Relaxed structures: Ba3B2As4

Hydrostatic pressure was applied to Ba3B2As4. The atoms and the lattice relaxed at each pressure.

Ba3B2As4 (P212121), at 2 GPa, relaxed in PBEsol:
{"group": "P2_12_12_1", "cell": {"a": 4.627, "b": 13.273, "c": 16.588}, "sites": [["As", "4a", 0.0828, 0.7402, 0.7495], ["As", "4a", 0.0922, 0.6066, 0.9957], ["As", "4a", 0.1918, 0.9983, 0.2081], ["As", "4a", 0.2345, 0.8606, 0.459], ["B", "4a", 0.1327, 0.9918, 0.485], ["B", "4a", 0.2318, 0.8695, 0.738], ["Ba", "4a", 0.0809, 0.7978, 0.1177], ["Ba", "4a", 0.1875, 0.5248, 0.6553], ["Ba", "4a", 0.2485, 0.6339, 0.397]]}

Ba3B2As4 (P212121), at 4 GPa, relaxed in PBEsol:
{"group": "P2_12_12_1", "cell": {"a": 4.505, "b": 13.105, "c": 16.333}, "sites": [["As", "4a", 0.1006, 0.7401, 0.746], ["As", "4a", 0.1095, 0.604, 0.9913], ["As", "4a", 0.2028, 0.9931, 0.2049], ["As", "4a", 0.2351, 0.8605, 0.4577], ["B", "4a", 0.1423, 0.9933, 0.4874], ["B", "4a", 0.2369, 0.8734, 0.7375], ["Ba", "4a", 0.0958, 0.7905, 0.1179], ["Ba", "4a", 0.1985, 0.5242, 0.6559], ["Ba", "4a", 0.2437, 0.6337, 0.3968]]}

Ba3B2As4 (P212121), at 6 GPa, relaxed in PBEsol:
{"group": "P2_12_12_1", "cell": {"a": 4.381, "b": 12.973, "c": 16.068}, "sites": [["As", "4a", 0.1426, 0.7392, 0.7419], ["As", "4a", 0.1474, 0.6001, 0.985], ["As", "4a", 0.2148, 0.9882, 0.2004], ["As", "4a", 0.2332, 0.8639, 0.4575], ["B", "4a", 0.1447, 0.9975, 0.4922], ["B", "4a", 0.245, 0.8778, 0.7372], ["Ba", "4a", 0.1344, 0.7815, 0.1179], ["Ba", "4a", 0.2087, 0.5234, 0.6565], ["Ba", "4a", 0.2383, 0.6376, 0.3955]]}

Ba3B2As4 (P212121), at 8 GPa, relaxed in PBEsol (doubtful):
{"group": "P2_12_12_1", "cell": {"a": 4.241, "b": 12.848, "c": 15.85}, "sites": [["As", "4a", 0.1802, 0.7375, 0.7379], ["As", "4a", 0.1838, 0.5961, 0.9803], ["As", "4a", 0.2271, 0.9866, 0.1927], ["As", "4a", 0.2342, 0.8697, 0.4543], ["B", "4a", 0.1583, 0.0042, 0.4965], ["B", "4a", 0.2483, 0.1202, 0.2351], ["Ba", "4a", 0.1719, 0.774, 0.1177], ["Ba", "4a", 0.2208, 0.5185, 0.6593], ["Ba", "4a", 0.2388, 0.6426, 0.3975]]}
